Tetragonal Ba3AsClBr2 from first principles

This crystal was derived from Sr3AsClBr2 (P4/mmm) by replacing Sr by Ba.

Method
The geometry is from r2SCAN (VASP, 520 eV cutoff) under symmetry constraints. Values from the hybrid HSE06 (VASP) and PBEsol (VASP) follow a separate relaxation.

Computing times, on virtual CPUs of a shared Intel Xeon server
Method | k-points | One run
r2SCAN (VASP) | 4×4×4 | not given
r2SCAN (GPAW) | 4×4×4 | 6.3 min on 2 CPUs
PBEsol (VASP) | 4×4×4 | not given
r2SCAN+rVV10 (VASP) | 4×4×4 | not given
TM (VASP) | 4×4×4 | not given
revPBE0 (VASP) | 2×2×2 | not given
HSE06 (VASP) | 3×3×3 | not given
One run is the wall time to compute the 7-atom cell from scratch, at fixed geometry with those k-points, plus any analysis of its bands, orbitals and charges, which differs between methods. Semilocal runs correct the energies, forces and stresses of HSE06 (VASP) for a coarse k-mesh, and a single run's time leaves them out.

The formation energy's elemental references include the Br2 molecule. The HSE06 k-mesh is coarse, which can put its gap about 0.1 eV off.

Structure
data_Ba3AsClBr2
_symmetry_space_group_name_H-M 'P4/mmm'
_symmetry_Int_Tables_number 123
_cell_length_a 6.53
_cell_length_b 6.53
_cell_length_c 6.636
_cell_angle_alpha 90
_cell_angle_beta 90
_cell_angle_gamma 90
loop_
_atom_site_label
_atom_site_fract_x
_atom_site_fract_y
_atom_site_fract_z
Cl1 0.5 0.5 0.5
As1 0 0 0.5
Br1 0 0.5 0
Ba1 0 0 0
Ba2 0 0.5 0.5

Stability
At 0 K, PBEsol finds a vibration that is very soft or unstable.

Properties
Property | Method and value
Band gap (eV) | r2SCAN gives 1.18, HSE06 gives 1.59, PBEsol gives 0.74
Formation energy (eV/atom) | r2SCAN gives −2.269, HSE06 gives −2.147, PBEsol gives −1.993
Volume per atom (Å³) | r2SCAN gives 40.42, HSE06 gives 40.40, PBEsol gives 38.71
Bulk modulus (GPa) | r2SCAN gives 28, PBEsol gives 29
Harmonic-mean electron mass (m_e) | r2SCAN gives 0.415, HSE06 gives 0.414, PBEsol gives 0.360
Harmonic-mean hole mass (m_e) | r2SCAN gives 0.38, HSE06 gives 0.37, PBEsol gives 0.31

In r2SCAN the gap is direct; the valence edge is mainly As p; the conduction edge is mainly Ba d. revPBE0 typically makes a semiconductor's gap 0.6 eV too wide. The hybrid revPBE0 in the program VASP disagrees on the band gap, giving 2.36 eV.